Relaxed structures: SrNb2Ir2

In SrNb2Ir2, every Ir atom was replaced by Cu, Pt or Au. Each began in the structure of SrNb2Ir2, and the atoms and the lattice relaxed within its symmetry.

SrNb2Ir2 (I4/mmm), relaxed in PBEsol (our DFT code):
{"group": "I4/mmm", "cell": {"a": 4.467, "c": 10.429}, "sites": [["Ir", "4e", 0, 0, 0.3724], ["Nb", "4d", 0, 0.5, 0.25], ["Sr", "2a", 0, 0, 0]]}

SrNb2Ir2 (I4/mmm), relaxed in AM05 (Quantum ESPRESSO):
{"group": "I4/mmm", "cell": {"a": 4.464, "c": 10.428}, "sites": [["Ir", "4e", 0, 0, 0.3721], ["Nb", "4d", 0, 0.5, 0.25], ["Sr", "2a", 0, 0, 0]]}

SrNb2Ir2 (I4/mmm), relaxed in vdW-DF3-opt2 (Quantum ESPRESSO):
{"group": "I4/mmm", "cell": {"a": 4.484, "c": 10.513}, "sites": [["Ir", "4e", 0, 0, 0.3719], ["Nb", "4d", 0, 0.5, 0.25], ["Sr", "2a", 0, 0, 0]]}

SrNb2Ir2 (I4/mmm), relaxed in r2SCAN+SOC (our DFT code):
{"group": "I4/mmm", "cell": {"a": 4.496, "c": 10.517}, "sites": [["Ir", "4e", 0, 0, 0.3727], ["Nb", "4d", 0, 0.5, 0.25], ["Sr", "2a", 0, 0, 0]]}

SrNb2Ir2 (I4/mmm), relaxed in HSE06 (our DFT code):
{"group": "I4/mmm", "cell": {"a": 4.475, "c": 10.509}, "sites": [["Ir", "4e", 0, 0, 0.3717], ["Nb", "4d", 0, 0.5, 0.25], ["Sr", "2a", 0, 0, 0]]}

SrNb2Ir2 (I4/mmm), relaxed in HISS (our DFT code):
{"group": "I4/mmm", "cell": {"a": 4.465, "c": 10.476}, "sites": [["Ir", "4e", 0, 0, 0.3726], ["Nb", "4d", 0, 0.5, 0.25], ["Sr", "2a", 0, 0, 0]]}

SrNb2Ir2 (I4/mmm), relaxed in LDA (SIESTA):
{"group": "I4/mmm", "cell": {"a": 4.442, "c": 10.316}, "sites": [["Ir", "4e", 0, 0, 0.3724], ["Nb", "4d", 0, 0.5, 0.25], ["Sr", "2a", 0, 0, 0]]}

SrNb2Cu2 (I4/mmm), unstable to distortion according to a learned potential, relaxed in PBEsol (our DFT code):
{"group": "I4/mmm", "cell": {"a": 3.892, "c": 12.768}, "sites": [["Cu", "4e", 0, 0, 0.3971], ["Nb", "4d", 0, 0.5, 0.25], ["Sr", "2a", 0, 0, 0]]}

SrNb2Cu2 (I4/mmm), unstable to distortion according to a learned potential, relaxed in vdW-DF3-opt2 (Quantum ESPRESSO):
{"group": "I4/mmm", "cell": {"a": 3.906, "c": 12.839}, "sites": [["Cu", "4e", 0, 0, 0.3973], ["Nb", "4d", 0, 0.5, 0.25], ["Sr", "2a", 0, 0, 0]]}

SrNb2Cu2 (I4/mmm), unstable to distortion according to a learned potential, relaxed in r2SCAN+SOC (our DFT code):
{"group": "I4/mmm", "cell": {"a": 3.931, "c": 12.95}, "sites": [["Cu", "4e", 0, 0, 0.3956], ["Nb", "4d", 0, 0.5, 0.25], ["Sr", "2a", 0, 0, 0]]}

SrNb2Cu2 (I4/mmm), unstable to distortion according to a learned potential, relaxed in HSE06 (our DFT code):
{"group": "I4/mmm", "cell": {"a": 3.93, "c": 13.148}, "sites": [["Cu", "4e", 0, 0, 0.3943], ["Nb", "4d", 0, 0.5, 0.25], ["Sr", "2a", 0, 0, 0]]}

SrNb2Cu2 (I4/mmm), unstable to distortion according to a learned potential, relaxed in HISS (our DFT code):
{"group": "I4/mmm", "cell": {"a": 3.914, "c": 13.275}, "sites": [["Cu", "4e", 0, 0, 0.3945], ["Nb", "4d", 0, 0.5, 0.25], ["Sr", "2a", 0, 0, 0]]}

SrNb2Cu2 (I4/mmm), unstable to distortion according to a learned potential, relaxed in LDA (SIESTA):
{"group": "I4/mmm", "cell": {"a": 3.865, "c": 12.536}, "sites": [["Cu", "4e", 0, 0, 0.3982], ["Nb", "4d", 0, 0.5, 0.25], ["Sr", "2a", 0, 0, 0]]}

SrNb2Pt2 (I4/mmm), unstable to distortion according to a learned potential, relaxed in PBEsol (our DFT code):
{"group": "I4/mmm", "cell": {"a": 4.291, "c": 11.518}, "sites": [["Nb", "4d", 0, 0.5, 0.25], ["Pt", "4e", 0, 0, 0.385], ["Sr", "2a", 0, 0, 0]]}

SrNb2Pt2 (I4/mmm), unstable to distortion according to a learned potential, relaxed in vdW-DF3-opt2 (Quantum ESPRESSO):
{"group": "I4/mmm", "cell": {"a": 4.247, "c": 11.862}, "sites": [["Nb", "4d", 0, 0.5, 0.25], ["Pt", "4e", 0, 0, 0.3871], ["Sr", "2a", 0, 0, 0]]}

SrNb2Pt2 (I4/mmm), unstable to distortion according to a learned potential, relaxed in r2SCAN+SOC (our DFT code):
{"group": "I4/mmm", "cell": {"a": 4.346, "c": 11.504}, "sites": [["Nb", "4d", 0, 0.5, 0.25], ["Pt", "4e", 0, 0, 0.3833], ["Sr", "2a", 0, 0, 0]]}

SrNb2Pt2 (I4/mmm), unstable to distortion according to a learned potential, relaxed in HSE06 (our DFT code):
{"group": "I4/mmm", "cell": {"a": 4.245, "c": 11.932}, "sites": [["Nb", "4d", 0, 0.5, 0.25], ["Pt", "4e", 0, 0, 0.3866], ["Sr", "2a", 0, 0, 0]]}

SrNb2Pt2 (I4/mmm), unstable to distortion according to a learned potential, relaxed in HISS (our DFT code):
{"group": "I4/mmm", "cell": {"a": 4.211, "c": 12.072}, "sites": [["Nb", "4d", 0, 0.5, 0.25], ["Pt", "4e", 0, 0, 0.3878], ["Sr", "2a", 0, 0, 0]]}

SrNb2Pt2 (I4/mmm), unstable to distortion according to a learned potential, relaxed in LDA (SIESTA):
{"group": "I4/mmm", "cell": {"a": 4.233, "c": 11.549}, "sites": [["Nb", "4d", 0, 0.5, 0.25], ["Pt", "4e", 0, 0, 0.3866], ["Sr", "2a", 0, 0, 0]]}

SrNb2Au2 (I4/mmm), unstable to distortion according to a learned potential, relaxed in PBEsol (our DFT code):
{"group": "I4/mmm", "cell": {"a": 3.929, "c": 13.903}, "sites": [["Au", "4e", 0, 0, 0.3978], ["Nb", "4d", 0, 0.5, 0.25], ["Sr", "2a", 0, 0, 0]]}

SrNb2Au2 (I4/mmm), unstable to distortion according to a learned potential, relaxed in AM05 (Quantum ESPRESSO):
{"group": "I4/mmm", "cell": {"a": 3.927, "c": 13.907}, "sites": [["Au", "4e", 0, 0, 0.3978], ["Nb", "4d", 0, 0.5, 0.25], ["Sr", "2a", 0, 0, 0]]}

SrNb2Au2 (I4/mmm), unstable to distortion according to a learned potential, relaxed in vdW-DF3-opt2 (Quantum ESPRESSO):
{"group": "I4/mmm", "cell": {"a": 3.937, "c": 14.093}, "sites": [["Au", "4e", 0, 0, 0.3978], ["Nb", "4d", 0, 0.5, 0.25], ["Sr", "2a", 0, 0, 0]]}

SrNb2Au2 (I4/mmm), unstable to distortion according to a learned potential, relaxed in r2SCAN+SOC (our DFT code):
{"group": "I4/mmm", "cell": {"a": 3.972, "c": 13.945}, "sites": [["Au", "4e", 0, 0, 0.3975], ["Nb", "4d", 0, 0.5, 0.25], ["Sr", "2a", 0, 0, 0]]}

SrNb2Au2 (I4/mmm), unstable to distortion according to a learned potential, relaxed in HSE06 (our DFT code):
{"group": "I4/mmm", "cell": {"a": 3.951, "c": 14.149}, "sites": [["Au", "4e", 0, 0, 0.3971], ["Nb", "4d", 0, 0.5, 0.25], ["Sr", "2a", 0, 0, 0]]}

SrNb2Au2 (I4/mmm), unstable to distortion according to a learned potential, relaxed in HISS (our DFT code):
{"group": "I4/mmm", "cell": {"a": 3.947, "c": 14.174}, "sites": [["Au", "4e", 0, 0, 0.3975], ["Nb", "4d", 0, 0.5, 0.25], ["Sr", "2a", 0, 0, 0]]}

SrNb2Au2 (I4/mmm), unstable to distortion according to a learned potential, relaxed in LDA (SIESTA):
{"group": "I4/mmm", "cell": {"a": 3.903, "c": 13.759}, "sites": [["Au", "4e", 0, 0, 0.3976], ["Nb", "4d", 0, 0.5, 0.25], ["Sr", "2a", 0, 0, 0]]}

SrNb2Cu2 (I4/mmm), held on the lattice of SrNb2Ir2, relaxed in r2SCAN (our DFT code):
{"group": "I4/mmm", "cell": {"a": 4.497, "c": 10.52}, "sites": [["Cu", "4e", 0, 0, 0.3861], ["Nb", "4d", 0, 0.5, 0.25], ["Sr", "2a", 0, 0, 0]]}

SrNb2Cu2 (I4/mmm), held on the lattice of SrNb2Ir2, relaxed in PBEsol (our DFT code):
{"group": "I4/mmm", "cell": {"a": 4.467, "c": 10.429}, "sites": [["Cu", "4e", 0, 0, 0.3855], ["Nb", "4d", 0, 0.5, 0.25], ["Sr", "2a", 0, 0, 0]]}

SrNb2Cu2 (I4/mmm), held on the lattice of SrNb2Ir2, relaxed in vdW-DF3-opt2 (Quantum ESPRESSO):
{"group": "I4/mmm", "cell": {"a": 4.484, "c": 10.513}, "sites": [["Cu", "4e", 0, 0, 0.3858], ["Nb", "4d", 0, 0.5, 0.25], ["Sr", "2a", 0, 0, 0]]}

SrNb2Cu2 (I4/mmm), held on the lattice of SrNb2Ir2, relaxed in r2SCAN+SOC (our DFT code):
{"group": "I4/mmm", "cell": {"a": 4.496, "c": 10.517}, "sites": [["Cu", "4e", 0, 0, 0.3862], ["Nb", "4d", 0, 0.5, 0.25], ["Sr", "2a", 0, 0, 0]]}

SrNb2Cu2 (I4/mmm), held on the lattice of SrNb2Ir2, relaxed in HSE06 (our DFT code):
{"group": "I4/mmm", "cell": {"a": 4.475, "c": 10.508}, "sites": [["Cu", "4e", 0, 0, 0.3868], ["Nb", "4d", 0, 0.5, 0.25], ["Sr", "2a", 0, 0, 0]]}

SrNb2Cu2 (I4/mmm), held on the lattice of SrNb2Ir2, relaxed in HISS (our DFT code):
{"group": "I4/mmm", "cell": {"a": 4.465, "c": 10.478}, "sites": [["Cu", "4e", 0, 0, 0.3873], ["Nb", "4d", 0, 0.5, 0.25], ["Sr", "2a", 0, 0, 0]]}

SrNb2Cu2 (I4/mmm), held on the lattice of SrNb2Ir2, relaxed in LDA (SIESTA):
{"group": "I4/mmm", "cell": {"a": 4.442, "c": 10.317}, "sites": [["Cu", "4e", 0, 0, 0.3855], ["Nb", "4d", 0, 0.5, 0.25], ["Sr", "2a", 0, 0, 0]]}
